BaMg4O5 (C2/m)

BaMg4O5 was modelled from BaSr4O5 (C2/m) by replacing Sr by Mg.

How was it computed?
r2SCAN: meta-GGA DFT (our DFT code), gave the structure
HSE06: hybrid DFT (our DFT code), at the r2SCAN geometry
PBEsol: plane-wave DFT (VASP), relaxed for itself

Computing times, on virtual CPUs of a shared AMD EPYC server
Method | k-points | One run
r2SCAN (our DFT code) | 8×8×8 | 2 min on 1 CPU
PBEsol (VASP) | 8×8×8 | not given
r2SCAN+D4 (our DFT code) | 8×8×8 | 63 s on 1 CPU
HSE06 (our DFT code) | 5×5×5 | 68 s on 2 CPUs
PBE0-1/3 (our DFT code) | 5×5×5 | 81 s on 2 CPUs
One run is the wall time to compute the 10-atom cell from scratch, at fixed geometry with those k-points, plus any analysis of its bands, orbitals and charges, which differs between methods.

A machine-learned potential finds that this structure, once disturbed, distorts and gains at least 6 meV per atom.

Where are the atoms?
{"space_group": "C2/m (No. 12)", "abc_angstrom": [10.051, 3.077, 8.622], "angles": [90, 113.24, 90], "sites": [["O", "2c", 0, 0, 0.5], ["O", "4i", 0.2164, 0, 0.3377], ["O", "4i", 0.4139, 0, 0.183], ["Mg", "4i", 0.163, 0, 0.7226], ["Mg", "4i", 0.3941, 0, 0.5912], ["Ba", "2a", 0, 0, 0]]}

Ba has 4 O at 2.58 Å.

What does the calculation predict?
Property | Method and value
Band gap (eV) | r2SCAN gives 3.22, HSE06 gives 4.22, PBEsol gives 2.82
Formation energy (eV/atom) | r2SCAN gives −2.734, PBEsol gives −2.610
Volume per atom (Å³) | r2SCAN gives 12.25, PBEsol gives 12.13
Mean static permittivity | PBEsol gives 15.2
Bulk modulus (GPa) | PBEsol gives 98
Harmonic-mean electron mass (m_e) | PBEsol gives 0.378

In r2SCAN the valence edge is mainly O p. r2SCAN+D4 in our DFT code disagrees on the harmonic-mean electron mass, giving 1.402 m_e. PBE0-1/3 typically makes a semiconductor's gap 1.1 eV too wide. The hybrid PBE0-1/3 in our DFT code disagrees on the band gap, giving 5.70 eV.

What is known of its stability?
At 0 K, PBEsol finds no imaginary vibration at the zone centre.